Tetragonal GdPt5Al2 from first principles

This crystal was derived from YPt5Al2 (I4/mmm) by replacing Y by Gd.

PBEsol: plane-wave DFT (our DFT code), gave the structure
HSE06: hybrid DFT (our DFT code), relaxed for itself
optB86b-vdW+U: plane-wave DFT (VASP; U = 6 eV on Gd f), relaxed for itself

Computing times, on virtual CPUs of a shared AMD EPYC server
Method | k-points | One run
PBEsol (our DFT code) | 9×9×9 | 66 s on 1 CPU
optB86b-vdW+U (VASP) | 9×9×9 | not given
r2SCAN (our DFT code) | 9×9×9 | 73 s on 1 CPU
HSEsol (our DFT code) | 7×7×7 | 43 s on 12 CPUs
HSE06 (our DFT code) | 7×7×7 | 48 s on 12 CPUs
One run is the wall time to compute the 8-atom cell from scratch, at fixed geometry with those k-points, plus any analysis of its bands, orbitals and charges, which differs between methods.

PBEsol: Without U the 4f levels lie too near the Fermi level. HSE06: An open 4f shell can settle in one of several states, which need not be the lowest. optB86b-vdW+U: An open 4f shell can settle in one of several states. HSE06 tends to make a metal's bands too wide and its moments too large, so a GGA is often nearer to measurement. Bulk GdPt5Al2 was computed with parallel spins. At its relaxed geometry under PBEsol, the lower of two antiparallel starts ends within 15 meV per magnetic atom, so the true order is left open.

The crystal is tetragonal (I4/mmm). Its primitive cell in POSCAR format:
GdPt5Al2
1.0
0 -4.0805 0
-4.0805 0 0
2.0402 -2.0402 -7.5207
Al Gd Pt
2 1 5
Direct
0.252 0.748 0.496
0.748 0.252 0.504
0 0 0
0.5 0.5 0
0.6437 0.8563 0.7126
0.3563 0.1437 0.2874
0.1437 0.3563 0.7126
0.8563 0.6437 0.2874

Method | Formation energy (eV/atom) | Spin moment per atom (μB) | Volume per atom (Å³) | Bulk modulus (GPa)
PBEsol | −1.051 | 0.88 | 15.65 | 193
HSE06 | −1.217 | 0.89 | 15.89 | 185
optB86b-vdW+U | n/a | 0.88 | 16.02 | n/a

It has no band gap in PBEsol. It has none in HSEsol or HSE06 either.

The measured lattice constant a is 4.0925 Å (Benndorf et al., 2015), while PBEsol gives 4.080 Å. The measured lattice constant c is 15.011 Å (Benndorf et al., 2015), while PBEsol gives 15.041 Å.

At 0 K, PBEsol finds no imaginary vibration at the zone centre.